Relaxed structures: Bi3SeS3

In Bi3SeS3, one Se atom in 4 was replaced by P, Cl or Sb. All runs used one cell of 28 atoms, in which the atoms and the lattice relaxed.

Bi3SeS3 (P21/m), relaxed in OFR2 (VASP):
{"group": "P2_1/m", "cell": {"a": 9.018, "b": 3.839, "c": 11.322, "beta": 90.48}, "sites": [["Bi", "2e", 0.1133, 0.75, 0.1374], ["Bi", "2e", 0.3475, 0.25, 0.3879], ["Bi", "2e", 0.3619, 0.25, 0.8573], ["S", "2e", 0.1312, 0.75, 0.8713], ["S", "2e", 0.1338, 0.75, 0.3731], ["S", "2e", 0.4126, 0.25, 0.6257], ["Se", "2e", 0.372, 0.25, 0.1246]]}

Bi3SeS3 (P21/m), relaxed in LDA (CP2K):
{"group": "P2_1/m", "cell": {"a": 8.753, "b": 3.903, "c": 11.248, "beta": 91.78}, "sites": [["Bi", "2e", 0.11, 0.75, 0.8583], ["Bi", "2e", 0.3345, 0.25, 0.608], ["Bi", "2e", 0.3653, 0.25, 0.1419], ["S", "2e", 0.1162, 0.75, 0.6207], ["S", "2e", 0.13, 0.75, 0.126], ["S", "2e", 0.425, 0.25, 0.3735], ["Se", "2e", 0.3709, 0.25, 0.8719]]}

P substituting for Se in Bi3SeS3 (P21/m), 1 in 4, relaxed in PBEsol (our DFT code):
28
Lattice="0 -7.8916 0 8.6918 0 -0.0575 -0.1194 3.9458 11.3325" pbc="T T T"
Se 3.131 -6.893 1.415
S 7.454 -6.927 1.387
Se 3.131 -2.971 1.415
S 7.454 -2.938 1.387
Bi 5.474 -0.986 1.394
Bi 0.922 -4.932 1.495
Bi 5.466 -4.932 1.618
Bi 0.895 -0.986 1.562
S 1.032 -4.932 4.176
S 4.999 -4.932 4.226
S 1.014 -0.986 4.204
S 5.006 -0.986 4.179
Bi 2.921 -2.959 4.393
Bi 2.921 0.986 4.393
Bi 5.627 -0.986 6.825
Bi 5.635 -4.932 6.984
S 7.52 -2.976 7.073
S 3.541 -2.947 7.098
S 3.541 0.974 7.098
S 7.52 1.003 7.073
Bi 3.148 -2.99 9.718
Bi 7.587 -3.027 9.727
Bi 3.148 1.017 9.718
Bi 7.587 1.054 9.727
S 1.202 -0.986 9.908
Se 5.474 -0.986 9.893
S 1.169 2.959 9.886
P 5.497 2.959 9.878

P substituting for Se in Bi3SeS3 (P21/m), 1 in 4, relaxed in r2SCAN (our DFT code):
28
Lattice="0 -8.0545 0 8.7578 0 -0.0613 -0.1249 4.0272 11.4026" pbc="T T T"
S 7.483 -7.098 1.42
S 7.483 -2.97 1.42
Bi 5.534 -1.007 1.364
Se 3.125 -7.021 1.456
Bi 0.942 -5.034 1.523
Se 3.125 -3.047 1.456
Bi 0.885 -1.007 1.567
Bi 5.51 -5.034 1.651
S 1.029 -5.034 4.177
S 1.022 -1.007 4.216
S 4.996 -1.007 4.227
S 4.997 -5.034 4.258
Bi 2.913 -3.012 4.42
Bi 2.913 0.998 4.42
Bi 5.647 -1.007 6.85
Bi 5.697 -5.034 6.998
S 7.543 -3.036 7.113
S 7.543 1.023 7.113
S 3.576 -3.012 7.161
S 3.576 0.998 7.161
Bi 7.614 -3.089 9.778
Bi 3.144 -3.036 9.762
Bi 3.144 1.022 9.762
Bi 7.614 1.075 9.778
S 1.346 -1.007 9.909
S 1.242 3.02 9.913
P 5.656 3.02 9.934
Se 5.559 -1.007 9.972

P substituting for Se in Bi3SeS3 (P21/m), 1 in 4, relaxed in HSE06 (our DFT code):
28
Lattice="0 -8.0027 0 8.7952 0 -0.0964 -0.1712 4.0013 11.4023" pbc="T T T"
Bi 5.609 -1 1.319
S 7.544 -7.097 1.383
S 7.544 -2.906 1.383
Se 3.17 -6.941 1.454
Bi 0.993 -5.002 1.513
Se 3.17 -3.063 1.454
Bi 0.873 -1 1.541
Bi 5.515 -5.002 1.645
S 1.049 -5.002 4.141
S 1.041 -1 4.168
S 4.989 -1 4.239
S 5.001 -5.002 4.262
Bi 2.922 -2.989 4.382
Bi 2.922 0.988 4.382
Bi 5.566 -1 6.843
Bi 5.651 -5.002 6.973
S 7.477 -3.028 7.103
S 7.477 1.027 7.103
S 3.531 -2.983 7.158
S 3.531 0.982 7.158
Bi 7.583 -3.08 9.744
Bi 3.11 -3.009 9.743
Bi 3.11 1.008 9.743
Bi 7.583 1.079 9.744
S 1.33 -1 9.898
S 1.25 3.001 9.887
P 5.636 3.001 9.931
Se 5.563 -1 9.988

Cl substituting for Se in Bi3SeS3 (P21/m), 1 in 4, relaxed in PBEsol (our DFT code):
28
Lattice="-0.0082 -7.6551 -0.0086 9.0875 0.0095 -0.0006 -0.0402 3.84 11.2697" pbc="T T T"
Se 3.261 -6.663 1.394
S 8.141 -6.673 1.448
Se 3.609 -2.856 1.395
S 7.762 -2.853 1.463
Bi 1.088 -1.081 1.524
Bi 5.856 -4.919 1.611
Bi 1 -4.616 1.583
Bi 5.778 -0.796 1.653
S 1.203 -4.705 4.232
S 1.236 -0.963 4.215
S 5.31 -0.876 4.21
S 5.327 -4.786 4.265
Bi 3.173 -2.834 4.366
Bi 3.102 0.985 4.382
Bi 5.833 -4.793 6.868
Bi 5.93 -0.962 6.923
S 7.799 -2.922 7.067
S 3.721 -2.818 7.062
S 3.717 0.901 7.074
S 7.8 0.997 7.086
Bi 8.031 -3.004 9.75
Bi 3.119 -2.633 9.655
Bi 3.153 0.733 9.671
S 0.837 -0.929 9.786
Bi 7.97 1.1 9.767
S 1.219 2.895 9.826
Se 5.775 -0.947 9.89
Cl 5.372 2.889 9.881

Cl substituting for Se in Bi3SeS3 (P21/m), 1 in 4, relaxed in LDA (CP2K):
28
Lattice="0.0041 -7.6781 0.007 8.9595 -0.005 0.102 0.0816 3.8286 11.1465" pbc="T T T"
Se 3.194 -6.683 1.484
S 8.032 -6.708 1.505
Se 3.546 -2.875 1.472
S 7.649 -2.852 1.503
Bi 0.991 -4.649 1.601
Bi 1.051 -1.069 1.587
Bi 5.763 -4.925 1.651
Bi 5.689 -0.827 1.694
S 5.196 -0.852 4.232
S 5.224 -4.789 4.291
S 1.124 -4.705 4.272
S 1.14 -0.961 4.271
Bi 3.101 -2.833 4.41
Bi 3.005 1.007 4.419
Bi 5.945 -4.86 6.858
Bi 6.026 -1.019 6.89
S 7.899 -2.984 6.986
S 7.893 0.95 6.989
S 3.831 -2.88 7.057
S 3.825 0.838 7.054
Bi 3.213 -2.713 9.618
Bi 3.235 0.767 9.617
Bi 8.04 -3.104 9.687
S 1.083 -0.957 9.708
Bi 7.991 1.13 9.691
S 1.383 2.865 9.746
Se 5.849 -0.992 9.825
Cl 5.3 2.867 9.851

Sb substituting for Se in Bi3SeS3 (P21/m), 1 in 4, relaxed in PBEsol (our DFT code):
28
Lattice="0 -7.9271 0 8.7677 0 0.0698 0.0553 3.9635 11.4496" pbc="T T T"
Se 3.399 -6.962 1.456
S 7.782 -6.912 1.502
S 7.782 -2.997 1.502
Se 3.399 -2.947 1.456
Bi 1.074 -4.954 1.599
Bi 1.06 -0.991 1.586
Bi 5.657 -4.954 1.666
Bi 5.709 -0.991 1.696
S 1.214 -0.991 4.227
S 1.206 -4.954 4.251
S 5.182 -4.954 4.276
S 5.171 -0.991 4.408
Bi 3.103 -2.976 4.453
Bi 3.103 0.994 4.453
Bi 5.785 -4.954 7.055
Bi 5.664 -0.991 7.068
S 3.628 -3.024 7.187
S 3.628 1.042 7.187
S 7.614 -2.934 7.266
S 7.614 0.952 7.266
Bi 3.149 -2.993 9.818
Bi 3.149 1.011 9.818
Bi 7.782 -2.908 9.909
Bi 7.782 0.926 9.909
S 0.977 2.973 9.999
S 1.113 -0.991 10.051
Se 5.327 -0.991 10.078
Sb 5.469 2.973 10.128

Sb substituting for Se in Bi3SeS3 (P21/m), 1 in 4, relaxed in OFR2 (VASP):
28
Lattice="0 -7.9541 0 8.7349 0 0.1021 0.0974 3.977 11.4365" pbc="T T T"
Se 3.379 -6.988 1.488
S 7.751 -6.931 1.542
Se 3.379 -2.955 1.488
S 7.751 -3.012 1.542
Bi 1.059 -4.971 1.613
Bi 1.05 -0.994 1.607
Bi 5.631 -4.971 1.682
Bi 5.677 -0.994 1.697
S 1.19 -0.994 4.247
S 1.186 -4.971 4.27
S 5.163 -4.971 4.286
S 5.156 -0.994 4.418
Bi 3.083 -2.986 4.472
Bi 3.083 0.998 4.472
Bi 5.824 -4.971 7.056
Bi 5.69 -0.994 7.063
S 3.653 -3.032 7.198
S 3.653 1.043 7.198
S 7.647 -2.945 7.264
S 7.647 0.956 7.264
Bi 3.192 -3.01 9.819
Bi 3.192 1.021 9.819
Bi 7.804 -2.918 9.912
Bi 7.804 0.929 9.912
S 1.162 -0.994 10.037
S 1.002 2.983 9.976
Se 5.34 -0.994 10.075
Sb 5.504 2.983 10.123

Sb substituting for Se in Bi3SeS3 (P21/m), 1 in 4, relaxed in HSE06 (our DFT code):
28
Lattice="0 -8.022 0 8.9894 0 0.0371 0.0131 4.011 11.5531" pbc="T T T"
S 8.036 -7.201 1.513
Se 3.485 -6.893 1.493
Se 3.485 -3.135 1.493
S 8.036 -2.827 1.513
Bi 1.207 -5.014 1.65
Bi 1.027 -1.003 1.551
Bi 5.646 -5.014 1.73
Bi 6.024 -1.003 1.668
S 1.338 -1.003 4.181
S 1.323 -5.014 4.257
S 5.272 -5.014 4.327
Bi 3.207 -2.998 4.428
S 5.276 -1.003 4.434
Bi 3.207 0.993 4.428
Bi 5.721 -1.003 7.083
Bi 5.916 -5.014 7.166
S 3.719 -2.99 7.242
S 3.719 0.985 7.242
S 7.696 -3.021 7.37
S 7.696 1.016 7.37
Bi 3.28 -2.946 9.827
Bi 3.28 0.941 9.827
Bi 7.993 -3.012 9.983
Bi 7.993 1.007 9.983
S 0.905 3.008 10.032
S 0.771 -1.003 10.085
Se 5.404 -1.003 10.164
Sb 5.37 3.008 10.222

Sb substituting for Se in Bi3SeS3 (P21/m), 1 in 4, relaxed in LDA (CP2K):
28
Lattice="0 -7.9534 0 8.631 0 0.1852 0.206 3.9767 11.3375" pbc="T T T"
Se 3.258 -6.99 1.523
Se 3.258 -2.952 1.523
S 7.576 -6.925 1.566
Bi 0.999 -4.971 1.63
S 7.576 -3.017 1.566
Bi 0.988 -0.994 1.633
Bi 5.512 -4.971 1.726
Bi 5.552 -0.994 1.747
S 1.074 -4.971 4.296
S 5.018 -4.971 4.298
S 1.075 -0.994 4.286
S 5.02 -0.994 4.412
Bi 2.973 -2.985 4.495
Bi 2.973 0.996 4.495
Bi 5.938 -4.971 7.019
Bi 5.803 -0.994 7.03
S 3.799 -3.034 7.174
S 7.764 -2.943 7.218
S 3.799 1.046 7.174
S 7.764 0.954 7.218
Bi 3.304 -3.002 9.768
Bi 3.304 1.014 9.768
Bi 7.859 -2.922 9.874
Bi 7.859 0.934 9.874
S 1.214 2.983 9.943
S 1.339 -0.994 9.993
Se 5.5 -0.994 10.01
Sb 5.619 2.983 10.057
